Relaxed structures: Fe2Pt3Pd7

Shear strain was applied to Fe2Pt3Pd7 between [010] and [100]. The strain is the decrease of the right angle between them, in hundredths of a radian. Indices refer to the conventional cell of the ordered crystal (C2/m). On the cubic axes of the simpler crystal in which Fe and Pd aren't told apart, [010] is of the type <110> and [100] is of the type <211>. Only the atoms relaxed in the strained cells.

Fe2Pt3Pd7 (C2/m), spin-polarized, relaxed in PBEsol:
{"group": "C2/m", "cell": {"a": 9.442, "b": 5.448, "c": 6.663, "beta": 90.04}, "sites": [["Fe", "4i", 0.1674, 0, 0.3379], ["Pd", "2b", 0, 0.5, 0], ["Pd", "4e", 0.25, 0.25, 0], ["Pd", "8j", 0.0833, 0.2475, 0.6632], ["Pt", "2a", 0, 0, 0], ["Pt", "4i", 0.1691, 0.5, 0.3381]]}

Fe2Pt3Pd7 (C2/m), spin-polarized, relaxed in HSE12s:
{"group": "C2/m", "cell": {"a": 9.556, "b": 5.491, "c": 6.719, "beta": 90.98}, "sites": [["Fe", "4i", 0.1678, 0, 0.3395], ["Pd", "2b", 0, 0.5, 0], ["Pd", "4e", 0.25, 0.25, 0], ["Pd", "8j", 0.0821, 0.2483, 0.6652], ["Pt", "2a", 0, 0, 0], ["Pt", "4i", 0.1697, 0.5, 0.3411]]}

Fe2Pt3Pd7 (C2/m), +1.8% shear strain between [010] and [100], spin-polarized, relaxed in PBEsol:
{"group": "P-1", "cell": {"a": 5.408, "b": 5.448, "c": 6.663, "alpha": 90.0, "beta": 90.04, "gamma": 119.21}, "sites": [["Fe", "2i", 0.3348, 0.1676, 0.3378], ["Pd", "1c", 0, 0.5, 0], ["Pd", "1d", 0.5, 0, 0], ["Pd", "1e", 0.5, 0.5, 0], ["Pd", "2i", 0.1662, 0.331, 0.6629], ["Pd", "2i", 0.1672, 0.8366, 0.6635], ["Pt", "1a", 0, 0, 0], ["Pt", "2i", 0.3383, 0.6691, 0.3381]]}

Fe2Pt3Pd7 (C2/m), +1.8% shear strain between [010] and [100], spin-polarized, relaxed in HSE06:
{"group": "P-1", "cell": {"a": 5.464, "b": 5.49, "c": 6.72, "alpha": 90.01, "beta": 90.62, "gamma": 119.12}, "sites": [["Fe", "2i", 0.3355, 0.168, 0.3398], ["Pd", "1c", 0, 0.5, 0], ["Pd", "1d", 0.5, 0, 0], ["Pd", "1e", 0.5, 0.5, 0], ["Pd", "2i", 0.1645, 0.3304, 0.6637], ["Pd", "2i", 0.1658, 0.8354, 0.6649], ["Pt", "1a", 0, 0, 0], ["Pt", "2i", 0.3391, 0.6696, 0.3399]]}

Fe2Pt3Pd7 (C2/m), +1.8% shear strain between [010] and [100], spin-polarized, relaxed in HSE12s:
{"group": "P-1", "cell": {"a": 5.468, "b": 5.492, "c": 6.719, "alpha": 90.01, "beta": 90.88, "gamma": 119.11}, "sites": [["Fe", "2i", 0.3356, 0.1681, 0.3394], ["Pd", "1c", 0, 0.5, 0], ["Pd", "1d", 0.5, 0, 0], ["Pd", "1e", 0.5, 0.5, 0], ["Pd", "2i", 0.1636, 0.3303, 0.6647], ["Pd", "2i", 0.1648, 0.8344, 0.6656], ["Pt", "1a", 0, 0, 0], ["Pt", "2i", 0.3396, 0.6699, 0.3411]]}

Fe2Pt3Pd7 (C2/m), +3.6% shear strain between [010] and [100], spin-polarized, relaxed in PBEsol:
{"group": "P-1", "cell": {"a": 5.366, "b": 5.449, "c": 6.663, "alpha": 90.0, "beta": 90.04, "gamma": 118.43}, "sites": [["Fe", "2i", 0.3348, 0.1678, 0.3378], ["Pd", "1c", 0, 0.5, 0], ["Pd", "1d", 0.5, 0, 0], ["Pd", "1e", 0.5, 0.5, 0], ["Pd", "2i", 0.1657, 0.3313, 0.6626], ["Pd", "2i", 0.1677, 0.8373, 0.6637], ["Pt", "1a", 0, 0, 0], ["Pt", "2i", 0.3384, 0.6691, 0.3381]]}

Fe2Pt3Pd7 (C2/m), +3.6% shear strain between [010] and [100], spin-polarized, relaxed in HSE06:
{"group": "P-1", "cell": {"a": 5.422, "b": 5.49, "c": 6.72, "alpha": 90.01, "beta": 90.63, "gamma": 118.34}, "sites": [["Fe", "2i", 0.3355, 0.1683, 0.3398], ["Pd", "1c", 0, 0.5, 0], ["Pd", "1d", 0.5, 0, 0], ["Pd", "1e", 0.5, 0.5, 0], ["Pd", "2i", 0.1638, 0.3303, 0.6632], ["Pd", "2i", 0.1664, 0.8359, 0.6654], ["Pt", "1a", 0, 0, 0], ["Pt", "2i", 0.3393, 0.6697, 0.3399]]}

Fe2Pt3Pd7 (C2/m), +3.6% shear strain between [010] and [100], spin-polarized, relaxed in HSE12s:
{"group": "P-1", "cell": {"a": 5.425, "b": 5.492, "c": 6.719, "alpha": 90.02, "beta": 90.88, "gamma": 118.32}, "sites": [["Fe", "2i", 0.3356, 0.1683, 0.3394], ["Pd", "1c", 0, 0.5, 0], ["Pd", "1d", 0.5, 0, 0], ["Pd", "1e", 0.5, 0.5, 0], ["Pd", "2i", 0.1629, 0.3302, 0.6641], ["Pd", "2i", 0.1654, 0.8349, 0.6661], ["Pt", "1a", 0, 0, 0], ["Pt", "2i", 0.3398, 0.6701, 0.341]]}

Fe2Pt3Pd7 (C2/m), +5.4% shear strain between [010] and [100], spin-polarized, relaxed in PBEsol:
{"group": "P-1", "cell": {"a": 5.324, "b": 5.45, "c": 6.663, "alpha": 90.0, "beta": 90.04, "gamma": 117.64}, "sites": [["Fe", "2i", 0.3348, 0.168, 0.3376], ["Pd", "1c", 0, 0.5, 0], ["Pd", "1d", 0.5, 0, 0], ["Pd", "1e", 0.5, 0.5, 0], ["Pd", "2i", 0.1653, 0.3316, 0.6623], ["Pd", "2i", 0.1682, 0.8381, 0.6639], ["Pt", "1a", 0, 0, 0], ["Pt", "2i", 0.3385, 0.6691, 0.3381]]}

Fe2Pt3Pd7 (C2/m), +5.4% shear strain between [010] and [100], spin-polarized, relaxed in HSE06:
{"group": "P-1", "cell": {"a": 5.379, "b": 5.492, "c": 6.72, "alpha": 90.02, "beta": 90.63, "gamma": 117.55}, "sites": [["Fe", "2i", 0.3354, 0.1684, 0.3398], ["Pd", "1c", 0, 0.5, 0], ["Pd", "1d", 0.5, 0, 0], ["Pd", "1e", 0.5, 0.5, 0], ["Pd", "2i", 0.1631, 0.3304, 0.6627], ["Pd", "2i", 0.167, 0.8364, 0.6659], ["Pt", "1a", 0, 0, 0], ["Pt", "2i", 0.3396, 0.6698, 0.3398]]}

Fe2Pt3Pd7 (C2/m), +5.4% shear strain between [010] and [100], spin-polarized, relaxed in HSE12s:
{"group": "P-1", "cell": {"a": 5.383, "b": 5.493, "c": 6.719, "alpha": 90.03, "beta": 90.88, "gamma": 117.54}, "sites": [["Fe", "2i", 0.3355, 0.1684, 0.3394], ["Pd", "1c", 0, 0.5, 0], ["Pd", "1d", 0.5, 0, 0], ["Pd", "1e", 0.5, 0.5, 0], ["Pd", "2i", 0.1622, 0.3301, 0.6633], ["Pd", "2i", 0.1661, 0.8353, 0.6666], ["Pt", "1a", 0, 0, 0], ["Pt", "2i", 0.3402, 0.6703, 0.3408]]}
